Relaxed structures: Cu2CdSnO4

Films of Cu2CdSnO4 with (010) faces were cut to different thicknesses. Each has the bulk's composition, and bare surfaces. Indices refer to the conventional cell of the ordered crystal (C2/m). The in-plane lattice was held at the bulk's, and all atoms relaxed.

The (010) surface of Cu2CdSnO4 (C2/m), 4.9 Å film, relaxed in PBEsol (Quantum ESPRESSO):
24
Lattice="5.9064 -0.001 0 -2.1456 11.5513 0 0 0 16.2585" pbc="T T F"
O 3.576 4.648 6.504
Sn 1.88 5.775 6.54
O 0.185 6.902 6.504
Cd 0 0 6.601
O 4.018 1.071 6.643
O -0.257 10.479 6.643
Cu 3.699 2.854 6.659
Cu 0.062 8.696 6.659
Sn 2.953 0 8.129
O 1.247 1.164 8.129
Cu 1.272 2.937 8.129
O 0.977 4.727 8.129
Cd -1.073 5.776 8.129
O 2.784 6.824 8.129
Cu 2.489 8.613 8.129
O 2.514 10.387 8.129
O 4.018 1.071 9.615
Cu 3.699 2.854 9.599
Cu 0.062 8.696 9.599
O -0.257 10.479 9.615
Cd 0 0 9.657
Sn 1.88 5.775 9.718
O 3.576 4.648 9.754
O 0.185 6.902 9.754

The (010) surface of Cu2CdSnO4 (C2/m), 6.5 Å film, relaxed in PBEsol (Quantum ESPRESSO):
32
Lattice="5.9064 -0.001 0 -2.1456 11.5513 0 0 0 17.8877" pbc="T T F"
O 3.513 4.762 6.373
O 0.248 6.788 6.373
O 4.032 1.154 6.548
O -0.271 10.396 6.548
Cd 0 0 6.577
Cu 3.662 2.95 6.65
Cu 0.099 8.6 6.65
Sn 1.88 5.775 6.832
Sn 2.953 0 7.84
O 1.22 1.079 8.121
Cd -1.073 5.776 8.06
O 2.54 10.471 8.121
Cu 1.223 2.879 8.289
O 0.988 4.695 8.303
O 2.772 6.855 8.303
Cu 2.538 8.672 8.289
O 3.845 1.079 9.585
Cu 3.61 2.896 9.598
Cu 0.15 8.654 9.598
O -0.084 10.471 9.585
Cd 0 0 9.828
O 3.613 4.696 9.767
O 0.148 6.855 9.767
Sn 1.88 5.775 10.048
Sn 2.953 0 11.056
Cu 1.171 2.824 11.237
Cu 2.589 8.726 11.237
O 0.801 4.621 11.339
Cd -1.073 5.776 11.311
O 2.959 6.93 11.339
O 1.321 1.013 11.515
O 2.44 10.538 11.515

The (010) surface of Cu2CdSnO4 (C2/m), 8.1 Å film, relaxed in PBEsol (Quantum ESPRESSO):
40
Lattice="5.9064 -0.001 0 -2.1456 11.5513 0 0 0 19.5169" pbc="T T F"
O 3.571 4.703 6.403
O 0.189 6.847 6.403
Cd 0 0 6.615
Sn 1.88 5.775 6.596
O 4.024 1.129 6.701
Cu 3.668 2.911 6.688
Cu 0.093 8.64 6.688
O -0.264 10.421 6.701
Cd -1.073 5.776 8.033
Sn 2.953 0 8.073
O 1.211 1.103 8.145
O 2.55 10.447 8.145
Cu 1.268 2.892 8.23
O 1.017 4.7 8.159
O 2.744 6.85 8.159
Cu 2.493 8.658 8.23
Cd 0 0 9.758
O 3.773 1.067 9.758
Cu 3.6 2.897 9.758
O 3.659 4.737 9.758
Sn 1.88 5.775 9.758
O 0.102 6.813 9.758
Cu 0.161 8.653 9.758
O -0.013 10.483 9.758
Cu 1.268 2.892 11.286
Cu 2.493 8.658 11.286
Sn 2.953 0 11.444
O 1.211 1.103 11.372
O 1.017 4.7 11.358
O 2.744 6.85 11.358
O 2.55 10.447 11.372
Cd -1.073 5.776 11.484
O 4.024 1.129 12.815
Cu 3.668 2.911 12.829
Cu 0.093 8.64 12.829
O -0.264 10.421 12.815
Cd 0 0 12.901
Sn 1.88 5.775 12.921
O 3.571 4.703 13.114
O 0.189 6.847 13.114
